PbSnSbF (Amm2)

This crystal was derived from PbSnPF (Amm2; itself made from PbS by substitution) by replacing P by Sb.

rev-vdW-DF2: plane-wave DFT (VASP), gave the structure
SCAN: meta-GGA DFT (VASP), at the rev-vdW-DF2 geometry

Computing times, on virtual CPUs of a shared server
Method | k-points | One run
rev-vdW-DF2 (VASP) | 9×10×10 | 3.3 min on 6 CPUs
SCAN (VASP) | 9×10×10 | 12 min on 2 CPUs
HSEsol (VASP) | 5×5×5 | 12 min on 8 CPUs
One run is the wall time to compute the 4-atom cell from scratch, at fixed geometry with those k-points, plus any analysis of its bands, orbitals and charges, which differs between methods.

The cell's proportions changed by 39% as it relaxed. A machine-learned potential finds that this structure, once disturbed, distorts and gains at least 107 meV per atom. The density of states is a broadened average over interpolated bands, and can be 20% or more from the value at the Fermi level itself. The Fermi velocity is from interpolated bands, which at times puts it 10 to 20% too low.

The crystal is orthorhombic (Amm2). Its primitive cell in extended XYZ format, in Å:
4
Lattice="3.326 0 0 0 2.0339 7.856 0 -2.0339 7.856" pbc="T T T"
F 0 0 9.834
Sb 1.663 0 4.975
Sn 1.663 0 1.953
Pb 0 0 14.662

Method | Formation energy (eV/atom) | Volume per atom (Å³) | Density of states at E_F (states/eV per atom) | Mean Fermi velocity (10⁵ m/s)
rev-vdW-DF2 | −0.650 | 26.57 | 0.42 | 6.0
SCAN | n/a | n/a | 0.38 | 6.5

It has no band gap in rev-vdW-DF2.